Crystal record: HfGeCSi (P3m1)

This crystal was modelled from TiGeCSi (P3m1; itself made from SiC by substitution) by replacing Ti by Hf.

Method
PBEsol: plane-wave DFT (Quantum ESPRESSO), gave the structure
PET-OMAD-S: machine-learned potential, relaxed for itself

Computing times, on virtual CPUs of a shared server
Method | k-points | One run
PBEsol (Quantum ESPRESSO) | 13×13×7 | 3 min on 1 CPU
SCAN (GPAW) | 13×13×7 | not given
PET-OMAD-S | n/a | under 1 s on 1 CPU
One run is the wall time to compute the 4-atom cell from scratch, at fixed geometry with those k-points, plus any analysis of its bands, orbitals and charges, which differs between methods.

The formation energy's elemental references include diamond-cubic C.

Properties
Property | Method and value
Formation energy (eV/atom) | PBEsol gives −0.104, PET-OMAD-S gives −0.094
Volume per atom (Å³) | PBEsol gives 17.69, PET-OMAD-S gives 17.74
Bulk modulus (GPa) | PET-OMAD-S gives 107

It has no band gap in PBEsol.

Stability
At 0 K, PET-OMAD-S finds no imaginary vibration in a supercell of 32 atoms.

Structure
The crystal is trigonal (P3m1). Its primitive cell in POSCAR format:
HfGeCSi
1.0
3.7726 0 0
-1.8863 -3.2672 0
0 0 -5.7417
C Si Hf Ge
1 1 1 1
Direct
0.6667 0.3333 0.1082
0.6667 0.3333 0.435
0.3333 0.6667 0.0944
0.3333 0.6667 0.6124

Hf has 3 C at 2.18 and 2 Ge at 2.77 to 2.97 Å; Si has 1 C at 1.88 and 3 Ge at 2.40 Å.